Relaxed structures: PbZnO2

In PbZnO2, every Zn atom was replaced by Mg, Cu or Cd. Each began in the structure of PbZnO2, and the atoms and the lattice relaxed within its symmetry.

PbCdO2 (P4mm), held on the lattice of PbZnO2, relaxed in rev-vdW-DF2 (VASP):
{"group": "P4mm", "cell": {"a": 4.009, "c": 4.073}, "sites": [["Cd", "1a", 0, 0, 0.2338], ["O", "2c", 0, 0.5, 0.0176], ["Pb", "1b", 0.5, 0.5, 0.731]]}
